Relaxed structures: YH3O3

In YH3O3, every Y atom was replaced by Sc, La or Lu. Each began in the structure of YH3O3, and the atoms and the lattice relaxed within its symmetry.

YH3O3 (P63), relaxed in PBEsol (VASP):
{"group": "P6_3", "cell": {"a": 6.192, "c": 3.501}, "sites": [["H", "6c", 0.1338, 0.2786, 0.3633], ["O", "6c", 0.0821, 0.6909, 0.2959], ["Y", "2b", "1/3", "2/3", 0.8116]]}

ScH3O3 (P63/m), relaxed in PBEsol (VASP):
{"group": "P6_3/m", "cell": {"a": 6.263, "c": 3.106}, "sites": [["H", "6h", 0.1208, 0.2984, 0.25], ["O", "6h", 0.1054, 0.6989, 0.25], ["Sc", "2d", "1/3", "2/3", 0.75]]}

LaH3O3 (P63), relaxed in PBEsol (VASP):
{"group": "P6_3", "cell": {"a": 6.436, "c": 3.796}, "sites": [["H", "6c", 0.138, 0.861, 0.3658], ["La", "2b", "1/3", "2/3", 0.8116], ["O", "6c", 0.0795, 0.6944, 0.2935]]}

LuH3O3 (P63), relaxed in PBEsol (VASP):
{"group": "P6_3", "cell": {"a": 6.148, "c": 3.42}, "sites": [["H", "6c", 0.1318, 0.2784, 0.3583], ["Lu", "2b", "1/3", "2/3", 0.8137], ["O", "6c", 0.0837, 0.6903, 0.3003]]}

LuH3O3 (P63), relaxed in PBE (CP2K):
{"group": "P6_3", "cell": {"a": 6.323, "c": 3.45}, "sites": [["H", "6c", 0.1376, 0.2822, 0.3378], ["Lu", "2b", "1/3", "2/3", 0.8212], ["O", "6c", 0.0889, 0.6887, 0.3183]]}

LaH3O3 (P63), held on the lattice of YH3O3, relaxed in PBEsol (VASP):
{"group": "P6_3", "cell": {"a": 6.192, "c": 3.501}, "sites": [["H", "6c", 0.1225, 0.2649, 0.3941], ["La", "2b", "1/3", "2/3", 0.7918], ["O", "6c", 0.0765, 0.7123, 0.2717]]}

LaH3O3 (P63), held on the lattice of YH3O3, relaxed in PBE (CP2K):
{"group": "P6_3", "cell": {"a": 6.357, "c": 3.545}, "sites": [["H", "6c", 0.1295, 0.2664, 0.3804], ["La", "2b", "1/3", "2/3", 0.8], ["O", "6c", 0.0772, 0.7064, 0.2827]]}
